Relaxed structures: HfTaV2C4

In HfTaV2C4, every Hf atom was replaced by Ti or Nb. Each began in the structure of HfTaV2C4, and the atoms and the lattice relaxed within its symmetry.

TiTaV2C4 (C2/m), relaxed in r2SCAN (VASP):
{"group": "C2/m", "cell": {"a": 10.024, "b": 3.032, "c": 5.248, "beta": 100.09}, "sites": [["C", "4i", 0.1299, 0.5, 0.3799], ["C", "4i", 0.1308, 0, 0.8732], ["Ta", "2b", 0, 0.5, 0], ["Ti", "2c", 0, 0, 0.5], ["V", "4i", 0.2477, 0.5, 0.7447]]}

NbTaV2C4 (C2/m), relaxed in r2SCAN (VASP):
{"group": "C2/m", "cell": {"a": 10.069, "b": 3.071, "c": 5.318, "beta": 100.13}, "sites": [["C", "4i", 0.1312, 0, 0.8786], ["C", "4i", 0.1321, 0.5, 0.3759], ["Nb", "2c", 0, 0, 0.5], ["Ta", "2b", 0, 0.5, 0], ["V", "4i", 0.2494, 0.5, 0.7482]]}

TiTaV2C4 (C2/m), held on the lattice of HfTaV2C4, relaxed in r2SCAN (VASP):
{"group": "C2/m", "cell": {"a": 10.167, "b": 3.09, "c": 5.36, "beta": 100.17}, "sites": [["C", "4i", 0.1297, 0, 0.8734], ["C", "4i", 0.1298, 0.5, 0.3791], ["Ta", "2b", 0, 0.5, 0], ["Ti", "2c", 0, 0, 0.5], ["V", "4i", 0.2468, 0.5, 0.7433]]}

TiTaV2C4 (C2/m), held on the lattice of HfTaV2C4, relaxed in PBEsol (VASP):
{"group": "C2/m", "cell": {"a": 10.101, "b": 3.07, "c": 5.324, "beta": 100.18}, "sites": [["C", "4i", 0.13, 0.5, 0.3797], ["C", "4i", 0.1306, 0, 0.8733], ["Ta", "2b", 0, 0.5, 0], ["Ti", "2c", 0, 0, 0.5], ["V", "4i", 0.2475, 0.5, 0.7439]]}
